Relaxed structures: NaAuS2O8

One point defect at a time was put into NaAuS2O8: O vacancy (site 1 of 4); S-on-Au antisite; S interstitial. The perfect cell has 48 atoms. Its lattice was held, and the atoms relaxed.

NaAuS2O8 (P21/c), relaxed in HSE06:
{"group": "P2_1/c", "cell": {"a": 4.732, "b": 8.645, "c": 9.296, "beta": 115.44}, "sites": [["Au", "2c", 0, 0, 0.5], ["Na", "2a", 0, 0, 0], ["O", "4e", 0.2267, 0.1118, 0.2511], ["O", "4e", 0.2498, 0.6944, 0.0572], ["O", "4e", 0.3258, 0.1346, 0.8794], ["O", "4e", 0.3605, 0.1342, 0.5334], ["S", "4e", 0.3958, 0.2032, 0.39]]}

A neutral O vacancy (site 1 of 4) in NaAuS2O8 (P21/c), 48-atom cell, relaxed in HSE06:
47
Lattice="3.9472 0 -8.4169 9.4637 0 -0.0526 -4.7318 -8.6453 0.0263" pbc="T T T"
Au 3.962 -4.326 -8.403
Au 8.717 -4.275 -8.378
O 5.528 -5.496 -8.122
O 0.815 -5.456 -8.048
O 4.914 -2.646 -7.942
O 9.682 -2.587 -7.933
S 6.37 -2.558 -7.47
S 11.155 -2.541 -7.509
O 6.64 -1.153 -7.362
O 11.488 -1.145 -7.43
O 4.026 -7.708 -6.335
O 6.607 -3.362 -6.313
O 1.937 -3.33 -6.292
O 3.959 -5.511 -5.274
O 8.737 -5.497 -5.304
S -0.482 -6.939 -5.203
S 4.276 -6.905 -5.177
O 5.748 -6.968 -4.755
O 1.013 -6.965 -4.654
O 9.871 -1.196 -4.578
O 5.103 -1.118 -4.531
Na 1.782 -4.522 -4.279
Au 11.433 0 -4.273
Au 1.969 -8.638 -4.227
Na 6.822 -4.299 -4.188
O 3.565 -7.508 -3.958
O -1.219 -7.465 -3.904
O 7.654 -1.696 -3.812
O 2.929 -1.667 -3.713
S 9.122 -1.801 -3.396
O -0.08 -3.212 -3.269
S 4.404 -1.729 -3.305
O 4.728 -3.121 -3.214
O 9.394 -1.04 -2.213
O 2.125 -5.295 -2.064
O 6.748 -5.299 -2.071
O 4.669 -0.929 -2.147
O 2.128 -7.487 -0.97
O -2.744 -7.476 -0.905
S -2.435 -6.074 -0.851
S 2.36 -6.071 -0.889
O -0.955 -6.006 -0.458
O 3.818 -5.967 -0.406
Na 4.487 -8.56 -0.264
O -1.554 -3.16 -0.256
O 3.193 -3.127 -0.254
Na -0.155 -8.601 -0.033

A neutral O vacancy (site 1 of 4) in NaAuS2O8 (P21/c), 48-atom cell, relaxed in PBEsol:
47
Lattice="3.9205 0 -8.3878 9.4604 0 -0.024 -4.7302 -8.5278 0.012" pbc="T T T"
Au 3.929 -4.265 -8.375
Au 8.681 -4.232 -8.321
O 0.79 -5.421 -7.991
O 5.506 -5.431 -8.05
O 4.864 -2.551 -7.928
O 9.628 -2.509 -7.89
S 11.116 -2.49 -7.456
S 6.335 -2.496 -7.435
O 11.454 -1.081 -7.353
O 6.608 -1.076 -7.316
O 4.021 -7.618 -6.306
O 1.902 -3.31 -6.273
O 6.558 -3.32 -6.274
O 3.936 -5.375 -5.277
O 8.7 -5.382 -5.333
S -0.5 -6.835 -5.224
S 4.258 -6.782 -5.154
O 1.011 -6.816 -4.658
O 5.744 -6.81 -4.709
O 9.837 -1.19 -4.57
O 5.08 -1.116 -4.553
Au 1.952 -8.512 -4.216
Au 6.677 -8.521 -4.226
Na 1.818 -4.425 -4.237
Na 6.797 -4.262 -4.165
O 3.55 -7.373 -3.906
O -1.226 -7.341 -3.886
O 7.614 -1.712 -3.776
O 2.892 -1.695 -3.732
S 9.099 -1.786 -3.351
S 4.381 -1.727 -3.305
O -0.092 -3.209 -3.228
O 4.707 -3.133 -3.2
O 9.373 -0.99 -2.177
O 4.637 -0.905 -2.145
O 2.143 -5.198 -2.044
O 6.748 -5.205 -2.039
O 2.089 -7.435 -0.982
O -2.74 -7.433 -0.945
S -2.433 -6.017 -0.857
S 2.354 -6.012 -0.873
O -0.938 -5.976 -0.448
O 3.825 -5.956 -0.366
O -1.571 -3.098 -0.293
O 3.185 -3.067 -0.267
Na 4.631 -8.525 -0.161
Na -0.067 -8.508 -0.032

A neutral O vacancy (site 1 of 4) in NaAuS2O8 (P21/c), 48-atom cell, relaxed in r2SCAN:
47
Lattice="3.8668 0 -8.3037 9.4262 0 0.0208 -4.7131 -8.3968 -0.0104" pbc="T T T"
Au 3.874 -4.191 -8.294
Au 8.606 -4.165 -8.229
O 0.752 -5.367 -7.957
O 5.458 -5.36 -7.975
O 4.801 -2.476 -7.802
O 9.545 -2.436 -7.759
S 6.269 -2.421 -7.329
S 11.024 -2.421 -7.327
O 6.547 -1.011 -7.2
O 11.374 -1.025 -7.202
O 3.996 -7.493 -6.246
O 1.836 -3.253 -6.206
O 6.501 -3.247 -6.181
O 8.632 -5.281 -5.318
S -0.511 -6.72 -5.237
O 3.901 -5.255 -5.248
S 4.227 -6.65 -5.107
O 0.992 -6.693 -4.678
O 5.705 -6.68 -4.666
O 9.757 -1.198 -4.451
O 5.035 -1.143 -4.479
Au 1.92 -8.386 -4.168
Na 1.83 -4.318 -4.179
Na 6.74 -4.212 -4.118
Au 11.343 -0.001 -4.149
O -1.223 -7.222 -3.901
O 3.517 -7.23 -3.866
O 2.854 -1.71 -3.663
O 7.556 -1.715 -3.639
S 9.036 -1.782 -3.228
S 4.335 -1.743 -3.239
O -0.105 -3.192 -3.133
O 4.666 -3.139 -3.119
O 9.313 -0.972 -2.073
O 4.586 -0.914 -2.093
O 2.14 -5.115 -2.036
O 6.739 -5.126 -2.021
O -2.723 -7.353 -1.008
O 2.052 -7.347 -1.009
S -2.413 -5.948 -0.9
S 2.344 -5.941 -0.882
O -0.927 -5.905 -0.49
O 3.809 -5.896 -0.386
O 7.849 -3.018 -0.267
O 3.16 -2.986 -0.243
Na 9.401 -0.01 -0.055
Na -0.045 -8.376 -0.033

A neutral S-on-Au antisite in NaAuS2O8 (P21/c), 48-atom cell, spin-polarized, relaxed in HSE06:
48
Lattice="3.9472 0 -8.4169 9.4637 0 -0.0526 -4.7318 -8.6453 0.0263" pbc="T T T"
Au 3.921 -4.328 -8.395
Au 8.655 -4.316 -8.422
Na 8.584 -8.468 -8.343
O 10.235 -5.47 -8.159
O 5.494 -5.491 -8.146
O 9.608 -2.626 -7.978
O 4.873 -2.658 -7.889
S 6.343 -2.576 -7.464
S 11.075 -2.527 -7.548
O 11.366 -1.124 -7.511
O 6.625 -1.173 -7.369
O 3.949 -7.686 -6.379
O 6.609 -3.37 -6.303
O 1.858 -3.261 -6.291
O -0.735 -7.65 -6.165
O 3.727 -5.474 -5.397
S 4.264 -6.811 -5.279
O 8.806 -5.481 -5.107
S -0.425 -6.908 -4.97
O 5.681 -6.793 -4.922
O 1.122 -6.956 -4.727
O 5.187 -1.187 -4.458
O 10.128 -1.117 -4.463
Na 6.601 -4.711 -4.388
Na 1.765 -4.629 -4.373
S 2.054 -0.335 -4.312
Au 2.062 -8.597 -4.229
O 3.626 -7.473 -3.99
O -1.032 -7.512 -3.776
O 7.857 -1.624 -3.81
O 2.878 -1.567 -3.662
S 4.483 -1.759 -3.274
O 4.575 -3.175 -3.249
S 9.219 -1.733 -3.209
O 0.129 -3.1 -3.085
O 2.057 -5.257 -2.096
O 6.727 -5.284 -2.121
O 4.698 -1.03 -2.078
O 9.45 -0.885 -2.097
O 2.002 -7.468 -1.053
O -2.741 -7.477 -0.97
S -2.459 -6.071 -0.907
S 2.289 -6.067 -0.942
O -0.983 -5.992 -0.499
O 3.754 -6 -0.48
O -1.598 -3.165 -0.26
O 3.127 -3.161 -0.262
Na -0.195 -8.495 -0.038

A neutral S-on-Au antisite in NaAuS2O8 (P21/c), 48-atom cell, spin-polarized, relaxed in PBEsol:
48
Lattice="3.9205 0 -8.3878 9.4604 0 -0.024 -4.7302 -8.5278 0.012" pbc="T T T"
Au 3.897 -4.263 -8.376
Au 8.629 -4.256 -8.379
Na 8.635 -8.424 -8.302
O 5.479 -5.428 -8.078
O 10.214 -5.417 -8.075
O 4.831 -2.558 -7.889
O 9.566 -2.539 -7.936
S 11.052 -2.477 -7.5
S 6.315 -2.51 -7.44
O 11.349 -1.061 -7.433
O 6.601 -1.093 -7.324
O 3.961 -7.61 -6.329
O 1.844 -3.254 -6.285
O 6.57 -3.332 -6.282
O -0.768 -7.553 -6.168
O 3.828 -5.361 -5.338
S 4.276 -6.744 -5.21
O 8.734 -5.358 -5.066
S -0.475 -6.794 -4.966
O 5.717 -6.771 -4.815
O 1.074 -6.824 -4.671
O 5.152 -1.191 -4.488
O 10.078 -1.095 -4.484
S 2.033 -0.247 -4.354
Na 6.508 -4.566 -4.323
Na 1.825 -4.504 -4.315
Au 2.021 -8.501 -4.209
O 3.597 -7.366 -3.921
O -1.115 -7.418 -3.762
O 7.802 -1.662 -3.802
O 2.847 -1.578 -3.659
S 4.429 -1.747 -3.27
O 4.552 -3.181 -3.225
S 9.199 -1.71 -3.208
O 0.127 -3.091 -3.09
O 2.067 -5.165 -2.083
O 6.736 -5.189 -2.091
O 4.689 -0.995 -2.078
O 9.407 -0.841 -2.089
O 1.992 -7.415 -1.062
O -2.743 -7.426 -1
S -2.455 -6.009 -0.911
S 2.293 -6.003 -0.931
O -0.963 -5.961 -0.484
O 3.772 -5.969 -0.457
O 3.125 -3.088 -0.292
O 7.856 -3.1 -0.333
Na -0.107 -8.434 -0.027

A neutral S-on-Au antisite in NaAuS2O8 (P21/c), 48-atom cell, spin-polarized, relaxed in r2SCAN:
48
Lattice="3.8668 0 -8.3037 9.4262 0 0.0208 -4.7131 -8.3968 -0.0104" pbc="T T T"
Au 3.836 -4.209 -8.287
Au 8.551 -4.204 -8.267
Na -0.824 -8.287 -8.164
O 0.711 -5.376 -7.993
O 5.429 -5.374 -8.015
O 4.763 -2.498 -7.775
O 9.477 -2.481 -7.785
S 10.96 -2.4 -7.374
S 6.241 -2.441 -7.34
O 11.257 -0.992 -7.327
O 6.528 -1.032 -7.225
O 3.974 -7.521 -6.282
O 6.501 -3.255 -6.187
O 1.8 -3.152 -6.201
O -0.839 -7.415 -6.086
O 3.732 -5.263 -5.386
S 4.252 -6.605 -5.201
O 8.72 -5.203 -5.026
S -0.481 -6.636 -4.92
O 5.666 -6.581 -4.787
O 1.086 -6.678 -4.74
O 5.08 -1.186 -4.434
Na 1.798 -4.431 -4.291
O 10.022 -1.108 -4.349
Au 1.991 -8.347 -4.19
Na 6.531 -4.475 -4.25
S 1.993 -0.345 -4.246
O 3.574 -7.221 -3.903
O -1.043 -7.204 -3.683
O 7.741 -1.662 -3.687
O 2.8 -1.631 -3.57
O 4.553 -3.203 -3.197
S 4.419 -1.78 -3.224
S 9.097 -1.722 -3.055
O 0.088 -3.082 -2.968
O 2.075 -5.073 -2.083
O 6.724 -5.1 -2.047
O 4.665 -1.045 -2.029
O 9.303 -0.829 -1.969
O -2.747 -7.348 -1.061
O 1.96 -7.327 -1.121
S 2.286 -5.934 -0.955
S -2.443 -5.946 -0.938
O -0.963 -5.91 -0.508
O 3.756 -5.917 -0.481
O 3.101 -3.021 -0.265
O 7.807 -3.039 -0.276
Na -0.077 -8.317 -0.044

A neutral S interstitial in NaAuS2O8 (P21/c), 48-atom cell, relaxed in HSE06:
49
Lattice="3.9472 0 -8.4169 9.4637 0 -0.0526 -4.7318 -8.6453 0.0263" pbc="T T T"
O 5.84 -5.521 -8.392
Au 4.111 -4.291 -8.397
O 7.252 -2.915 -8.308
O 9.873 -2.482 -8.137
Au 8.682 -4.208 -7.968
O 4.948 -2.533 -7.983
O 0.774 -5.5 -7.837
S 11.279 -2.428 -7.637
O 11.704 -1.06 -7.624
S 7.054 -5.683 -7.294
S 6.286 -2.353 -7.275
O 6.487 -0.934 -7.196
O 4.14 -7.772 -6.389
O 2.008 -3.155 -6.362
O -0.714 -7.831 -6.175
O 6.345 -3.087 -6.053
O 3.961 -5.603 -5.291
S 4.28 -6.999 -5.195
O 8.701 -5.62 -5.186
S -0.469 -7.027 -5.021
O 5.723 -7.043 -4.67
O 0.99 -7.094 -4.598
O 9.82 -1.247 -4.562
Na 2.14 -4.188 -4.36
O 5.047 -1.246 -4.399
Au 1.926 -0.094 -4.184
Au 6.666 -0.141 -4.22
O 3.518 -7.63 -4.033
Na 6.667 -4.338 -4.023
O -1.231 -7.589 -3.817
O 2.841 -1.794 -3.716
O 7.638 -1.807 -3.746
S 9.117 -1.852 -3.337
O 4.574 -3.29 -3.191
O -0.037 -3.248 -3.2
S 4.296 -1.882 -3.233
O 1.823 -5.329 -2.426
O 9.381 -1.043 -2.189
O 4.492 -1.14 -2.035
O 6.722 -5.211 -1.858
S 2.224 -6.38 -1.549
O 1.349 -7.503 -1.435
O 3.618 -6.641 -1.42
O -2.658 -7.423 -0.781
S -2.434 -6.003 -0.656
O -0.936 -5.933 -0.289
O -1.413 -3.195 -0.312
Na -0.408 -8.517 -0.105
Na -4.635 -8.554 -0.042

A neutral S interstitial in NaAuS2O8 (P21/c), 48-atom cell, relaxed in PBEsol:
49
Lattice="3.9205 0 -8.3878 9.4604 0 -0.024 -4.7302 -8.5278 0.012" pbc="T T T"
Au 4.083 -4.218 -8.334
O 7.16 -2.917 -8.329
O 5.789 -5.539 -8.239
O 9.768 -2.401 -8.167
Au 8.642 -4.164 -7.944
O 4.89 -2.421 -7.875
O 0.766 -5.425 -7.772
S 11.192 -2.342 -7.639
O 11.575 -0.943 -7.601
S 7.031 -5.633 -7.208
S 6.271 -2.33 -7.212
O 6.555 -0.912 -7.079
O 1.903 -3.074 -6.376
O 4.137 -7.683 -6.349
O -0.721 -7.695 -6.186
O 6.351 -3.128 -6.012
O 3.941 -5.465 -5.287
S 4.27 -6.872 -5.165
O 8.693 -5.463 -5.146
S -0.474 -6.889 -5.014
O 1 -6.932 -4.585
O 5.728 -6.886 -4.624
O 9.795 -1.245 -4.562
Na 1.978 -4.183 -4.427
O 5.027 -1.238 -4.434
Au 1.916 -0.093 -4.186
Au 6.656 -0.132 -4.197
O 3.516 -7.492 -3.967
Na 6.675 -4.289 -3.966
O -1.233 -7.462 -3.797
O 2.816 -1.83 -3.758
O 7.608 -1.827 -3.724
S 9.104 -1.847 -3.307
O -0.047 -3.258 -3.186
O 4.587 -3.284 -3.153
S 4.28 -1.872 -3.237
O 1.952 -5.184 -2.372
O 9.374 -1.015 -2.16
O 4.442 -1.081 -2.049
O 6.711 -5.148 -1.825
S 2.292 -6.323 -1.559
O 1.371 -7.432 -1.527
O 3.686 -6.61 -1.34
O -2.668 -7.382 -0.768
S -2.427 -5.95 -0.645
O -1.442 -3.084 -0.367
O -0.919 -5.903 -0.28
Na -0.347 -8.438 -0.084
Na -4.608 -8.511 -0.038

A neutral S interstitial in NaAuS2O8 (P21/c), 48-atom cell, relaxed in r2SCAN:
49
Lattice="3.8668 0 -8.3037 9.4262 0 0.0208 -4.7131 -8.3968 -0.0104" pbc="T T T"
Au 4.018 -4.129 -8.264
O 7.06 -2.871 -8.256
O 5.728 -5.462 -8.182
O 9.675 -2.307 -8.044
Au 8.56 -4.106 -7.863
O 4.822 -2.329 -7.762
O 0.734 -5.369 -7.743
S 11.09 -2.251 -7.524
O 11.481 -0.863 -7.474
S 6.946 -5.593 -7.143
S 6.211 -2.261 -7.134
O 6.529 -0.86 -6.997
O 4.167 -7.55 -6.289
O 1.837 -2.988 -6.317
O -0.741 -7.559 -6.123
O 6.3 -3.059 -5.944
O 3.895 -5.358 -5.23
S 4.25 -6.75 -5.103
S -0.48 -6.76 -4.959
O 8.673 -5.339 -5.04
O 0.991 -6.828 -4.557
O 5.685 -6.753 -4.527
Na 1.816 -4.169 -4.436
O 4.962 -1.266 -4.357
O 9.731 -1.262 -4.433
Au 6.607 -0.173 -4.139
Au 1.889 -0.103 -4.106
O 3.482 -7.391 -3.941
Na 6.577 -4.267 -3.949
O -1.237 -7.326 -3.751
O 2.773 -1.854 -3.663
O 7.556 -1.865 -3.624
S 4.23 -1.883 -3.152
S 9.034 -1.847 -3.183
O -0.044 -3.236 -3.059
O 4.561 -3.278 -3.032
O 1.936 -5.11 -2.387
O 9.263 -0.98 -2.064
O 4.388 -1.062 -1.995
O 6.709 -5.06 -1.812
S 2.326 -6.23 -1.589
O 1.456 -7.368 -1.543
O 3.723 -6.455 -1.375
O -2.653 -7.299 -0.845
S -2.406 -5.878 -0.696
O -1.456 -2.99 -0.372
O -0.907 -5.829 -0.328
Na -0.265 -8.318 -0.075
Na -4.579 -8.353 -0.042
